Relaxed structures: BaGa3Al

Films of BaGa3Al with (100) faces were cut to different thicknesses. Each has the bulk's composition, and bare surfaces. The in-plane lattice was held at the bulk's, and all atoms relaxed.

BaGa3Al (I4mm), relaxed in PBEsol:
{"group": "I4mm", "cell": {"a": 4.554, "c": 10.635}, "sites": [["Al", "2a", 0, 0, 0.3747], ["Ba", "2a", 0, 0, 0.9998], ["Ga", "2a", 0, 0, 0.6192], ["Ga", "4b", 0, 0.5, 0.2479]]}

BaGa3Al (I4mm), relaxed in r2SCAN+SOC:
{"group": "I4mm", "cell": {"a": 4.591, "c": 10.773}, "sites": [["Al", "2a", 0, 0, 0.374], ["Ba", "2a", 0, 0, 0.0004], ["Ga", "2a", 0, 0, 0.6188], ["Ga", "4b", 0, 0.5, 0.2481]]}

The (100) surface of BaGa3Al (I4mm), 6.8 Å film, relaxed in r2SCAN:
15
Lattice="4.5927 0 0 0 10.7726 0 0 0 17.5442" pbc="T T F"
Ba 2.296 5.408 6.316
Al 2.296 1.387 6.421
Ga 0 2.695 6.421
Ga 0 8.135 6.396
Ga 2.296 9.44 6.461
Ba 0 0.008 8.772
Ga 2.296 2.604 8.772
Ga 0 4.063 8.772
Al 0 6.766 8.772
Ga 2.296 8.179 8.772
Al 2.296 1.387 11.123
Ga 0 2.695 11.124
Ga 0 8.135 11.148
Ga 2.296 9.44 11.083
Ba 2.296 5.408 11.228

The (100) surface of BaGa3Al (I4mm), 6.8 Å film, relaxed in PBEsol:
15
Lattice="4.5546 0 0 0 10.6348 0 0 0 17.5442" pbc="T T F"
Al 2.277 1.36 6.43
Ga 0 2.686 6.428
Ba 2.277 5.34 6.364
Ga 0 8.011 6.404
Ga 2.277 9.318 6.463
Ba 0 0.011 8.772
Ga 2.277 2.57 8.772
Ga 0 4.01 8.772
Al 0 6.675 8.772
Ga 2.277 8.087 8.772
Al 2.277 1.36 11.114
Ga 0 2.686 11.116
Ga 0 8.011 11.14
Ga 2.277 9.318 11.081
Ba 2.277 5.34 11.18

The (100) surface of BaGa3Al (I4mm), 6.8 Å film, relaxed in r2SCAN+SOC:
15
Lattice="4.5914 0 0 0 10.7733 0 0 0 17.5442" pbc="T T F"
Ba 2.296 5.409 6.316
Al 2.296 1.386 6.421
Ga 0 2.695 6.422
Ga 0 8.135 6.398
Ga 2.296 9.441 6.462
Ba 0 0.008 8.772
Ga 2.296 2.604 8.772
Ga 0 4.064 8.772
Al 0 6.767 8.772
Ga 2.296 8.18 8.772
Al 2.296 1.386 11.123
Ga 0 2.695 11.122
Ga 0 8.135 11.147
Ga 2.296 9.441 11.082
Ba 2.296 5.409 11.228

The (100) surface of BaGa3Al (I4mm), 9.1 Å film, relaxed in r2SCAN:
20
Lattice="4.5927 0 0 0 10.7726 0 0 0 19.8162" pbc="T T F"
Ba 2.296 5.401 6.287
Al 2.296 1.359 6.441
Ga 0 2.695 6.386
Ga 0 8.144 6.375
Ga 2.296 9.466 6.485
Ga 2.296 2.646 8.749
Ga 0 4.083 8.669
Al 0 6.753 8.671
Ba 0 0.008 8.804
Ga 2.296 8.15 8.759
Ba 2.296 5.394 11.013
Al 2.296 1.366 11.145
Ga 0 2.764 11.057
Ga 0 8.032 11.067
Ga 2.296 9.47 11.147
Ga 0 4.08 13.331
Ga 2.296 2.758 13.441
Al 0 6.745 13.375
Ga 2.296 8.082 13.43
Ba 0 0.014 13.529

The (100) surface of BaGa3Al (I4mm), 9.1 Å film, relaxed in PBEsol:
20
Lattice="4.5546 0 0 0 10.6348 0 0 0 19.8162" pbc="T T F"
Ga 0 2.69 6.396
Ba 2.277 5.333 6.351
Ga 0 8.017 6.388
Al 2.277 1.343 6.459
Ga 2.277 9.334 6.498
Ga 0 4.03 8.688
Al 0 6.655 8.688
Ba 0 0.013 8.806
Ga 2.277 2.615 8.759
Ga 2.277 8.051 8.769
Ga 0 2.733 11.047
Ba 2.277 5.331 11.011
Al 2.277 1.338 11.128
Ga 0 7.933 11.057
Ga 2.277 9.348 11.128
Ga 0 4.017 13.319
Ga 2.277 2.7 13.428
Al 0 6.66 13.357
Ga 2.277 8.008 13.421
Ba 0 0.016 13.466

The (100) surface of BaGa3Al (I4mm), 9.1 Å film, relaxed in r2SCAN+SOC:
20
Lattice="4.5914 0 0 0 10.7733 0 0 0 19.8162" pbc="T T F"
Ba 2.296 5.401 6.288
Al 2.296 1.359 6.441
Ga 0 2.695 6.388
Ga 0 8.145 6.376
Ga 2.296 9.467 6.486
Ga 2.296 2.646 8.749
Ga 0 4.084 8.67
Al 0 6.753 8.672
Ba 0 0.008 8.804
Ga 2.296 8.15 8.759
Ba 2.296 5.395 11.013
Al 2.296 1.366 11.144
Ga 0 2.764 11.057
Ga 0 8.033 11.067
Ga 2.296 9.47 11.147
Ga 0 4.08 13.331
Ga 2.296 2.758 13.44
Al 0 6.745 13.375
Ga 2.296 8.082 13.429
Ba 0 0.014 13.529

The (100) surface of BaGa3Al (I4mm), 11.4 Å film, relaxed in r2SCAN:
25
Lattice="4.5927 0 0 0 10.7726 0 0 0 22.0883" pbc="T T F"
Al 2.296 1.366 6.412
Ga 0 2.65 6.425
Ba 2.296 5.403 6.351
Ga 0 8.188 6.412
Ga 2.296 9.453 6.458
Ga 2.296 2.691 8.726
Ga 0 4.095 8.686
Al 0 6.746 8.686
Ba 0 0.009 8.772
Ga 2.296 8.112 8.752
Al 2.296 1.38 11.044
Ga 0 2.721 11.044
Ba 2.296 5.385 11.044
Ga 0 8.075 11.044
Ga 2.296 9.468 11.044
Ba 0 0.009 13.316
Ga 2.296 8.112 13.337
Ga 2.296 2.691 13.362
Ga 0 4.095 13.402
Al 0 6.746 13.402
Ga 2.296 9.453 15.63
Al 2.296 1.366 15.676
Ga 0 2.65 15.664
Ba 2.296 5.403 15.737
Ga 0 8.188 15.676

The (100) surface of BaGa3Al (I4mm), 11.4 Å film, relaxed in PBEsol:
25
Lattice="4.5546 0 0 0 10.6348 0 0 0 22.0883" pbc="T T F"
Al 2.277 1.346 6.438
Ga 0 2.644 6.446
Ba 2.277 5.334 6.416
Ga 0 8.063 6.436
Ga 2.277 9.33 6.478
Ga 2.277 2.65 8.742
Ga 0 4.036 8.716
Al 0 6.651 8.712
Ba 0 0.016 8.794
Ga 2.277 8.02 8.763
Al 2.277 1.348 11.044
Ga 0 2.69 11.044
Ba 2.277 5.323 11.044
Ga 0 7.975 11.044
Ga 2.277 9.348 11.044
Ba 0 0.016 13.295
Ga 2.277 2.65 13.346
Ga 2.277 8.02 13.325
Ga 0 4.036 13.372
Al 0 6.651 13.377
Ga 0 2.644 15.642
Ga 2.277 9.33 15.61
Al 2.277 1.346 15.651
Ba 2.277 5.334 15.672
Ga 0 8.063 15.652

The (100) surface of BaGa3Al (I4mm), 11.4 Å film, relaxed in r2SCAN+SOC:
25
Lattice="4.5914 0 0 0 10.7733 0 0 0 22.0883" pbc="T T F"
Al 2.296 1.366 6.414
Ga 0 2.65 6.424
Ba 2.296 5.404 6.353
Ga 0 8.189 6.412
Ga 2.296 9.454 6.459
Ga 2.296 2.691 8.727
Ga 0 4.095 8.687
Al 0 6.746 8.687
Ba 0 0.009 8.772
Ga 2.296 8.113 8.752
Al 2.296 1.38 11.044
Ga 0 2.722 11.044
Ba 2.296 5.386 11.044
Ga 0 8.075 11.044
Ga 2.296 9.468 11.044
Ba 0 0.009 13.316
Ga 2.296 8.113 13.336
Ga 2.296 2.691 13.362
Ga 0 4.095 13.402
Al 0 6.746 13.402
Ga 2.296 9.454 15.629
Al 2.296 1.366 15.675
Ga 0 2.65 15.664
Ba 2.296 5.404 15.735
Ga 0 8.189 15.676

The (100) surface of BaGa3Al (I4mm), 13.6 Å film, relaxed in r2SCAN:
30
Lattice="4.5927 0 0 0 10.7726 0 0 0 24.3604" pbc="T T F"
Ba 2.296 5.4 6.338
Al 2.296 1.354 6.412
Ga 0 2.665 6.396
Ga 0 8.169 6.395
Ga 2.296 9.474 6.464
Ga 0 4.089 8.646
Ga 2.296 2.682 8.723
Al 0 6.745 8.652
Ga 2.296 8.125 8.745
Ba 0 0.018 8.785
Al 2.296 1.361 11.049
Ga 0 2.716 11.041
Ba 2.296 5.381 11.002
Ga 0 8.083 11.019
Ga 2.296 9.487 11.051
Ga 2.296 2.697 13.341
Ga 0 4.101 13.309
Al 0 6.747 13.311
Ga 2.296 8.102 13.319
Ba 0 10.768 13.358
Ga 0 2.739 15.615
Ba 2.296 5.405 15.575
Ga 0 8.069 15.638
Al 2.296 1.359 15.708
Ga 2.296 9.475 15.714
Ga 0 4.088 17.896
Al 0 6.741 17.948
Ba 0 0.013 18.023
Ga 2.296 2.783 17.965
Ga 2.296 8.051 17.965

The (100) surface of BaGa3Al (I4mm), 13.6 Å film, relaxed in PBEsol:
30
Lattice="4.5546 0 0 0 10.6348 0 0 0 24.3604" pbc="T T F"
Ga 0 2.654 6.435
Ba 2.277 5.332 6.428
Ga 0 8.05 6.438
Al 2.277 1.335 6.451
Ga 2.277 9.347 6.497
Ga 0 4.033 8.693
Al 0 6.651 8.693
Ba 0 0.024 8.814
Ga 2.277 2.646 8.751
Ga 2.277 8.025 8.771
Ga 0 2.683 11.047
Ba 2.277 5.321 11.021
Ga 0 7.984 11.03
Al 2.277 1.332 11.057
Ga 2.277 9.365 11.058
Ba 0 0.003 13.34
Ga 2.277 2.667 13.331
Ga 0 4.048 13.302
Al 0 6.649 13.303
Ga 2.277 8.001 13.313
Ba 2.277 5.341 15.546
Ga 0 2.708 15.59
Ga 0 7.964 15.609
Al 2.277 1.333 15.667
Ga 2.277 9.35 15.667
Ba 0 0.015 17.932
Ga 2.277 2.732 17.922
Ga 0 4.029 17.863
Al 0 6.652 17.909
Ga 2.277 7.971 17.925

The (100) surface of BaGa3Al (I4mm), 13.6 Å film, relaxed in r2SCAN+SOC:
30
Lattice="4.5914 0 0 0 10.7733 0 0 0 24.3604" pbc="T T F"
Ba 2.296 5.4 6.338
Al 2.296 1.354 6.412
Ga 0 2.665 6.397
Ga 0 8.17 6.396
Ga 2.296 9.474 6.465
Ga 0 4.09 8.647
Ga 2.296 2.682 8.723
Al 0 6.746 8.653
Ga 2.296 8.126 8.746
Ba 0 0.018 8.785
Al 2.296 1.361 11.049
Ga 0 2.716 11.041
Ba 2.296 5.382 11.002
Ga 0 8.083 11.02
Ga 2.296 9.488 11.051
Ga 2.296 2.697 13.341
Ga 0 4.101 13.309
Al 0 6.748 13.312
Ga 2.296 8.103 13.319
Ba 0 10.768 13.358
Ga 0 2.739 15.615
Ba 2.296 5.405 15.575
Ga 0 8.069 15.638
Al 2.296 1.359 15.708
Ga 2.296 9.476 15.713
Ga 0 4.088 17.896
Al 0 6.741 17.948
Ba 0 0.013 18.023
Ga 2.296 2.783 17.964
Ga 2.296 8.052 17.963
